Monoclinic PdTa2S4Te2 from first principles

PdTa2S4Te2 was modelled from PdTa2S4Se2 (Cm; itself made from Ta2PdS6 by substitution) by replacing Se by Te.

Method
We optimised the atoms and lattice with plane-wave PBE+D3(BJ) in VASP, keeping the symmetry. We then ran LAK (VASP) on the result.

Computing times, on virtual CPUs of a shared server
Method | k-points | One run
PBE+D3(BJ) (VASP) | 9×9×9 | 3.5 min on 8 CPUs
LAK (VASP) | 9×9×9 | 5 min on 16 CPUs
One run is the wall time to compute the 9-atom cell from scratch, at fixed geometry with those k-points, plus any analysis of its bands, orbitals and charges, which differs between methods.

The density of states is a broadened average over interpolated bands, and can be 20% or more from the value at the Fermi level itself. The formation energy's elemental references include the S8 molecule.

Structure
Monoclinic, Cm (No. 8), with a = 12.432 Å, b = 3.262 Å, c = 10.558 Å, β = 118.4°
S 2a (0.6742, 0, 0.5364), 2a (0.0017, 0, 0.2339), 2a (0.9860, 0, 0.7777), 2a (0.7701, 0, 0.8583)
Te 2a (0.3737, 0, 0.4740), 2a (0.2258, 0, 0.1141)
Pd 2a (0.9873, 0, 0.0006)
Ta 2a (0.3180, 0, 0.7163), 2a (0.6632, 0, 0.2886)

Properties
Property | Method and value
Formation energy (eV/atom) | PBE+D3(BJ) gives −0.730
Volume per atom (Å³) | PBE+D3(BJ) gives 20.92
Density of states within 0.4 eV of E_F (states/eV per atom) | PBE+D3(BJ) gives 0.26, LAK gives 0.22

It has no band gap in PBE+D3(BJ).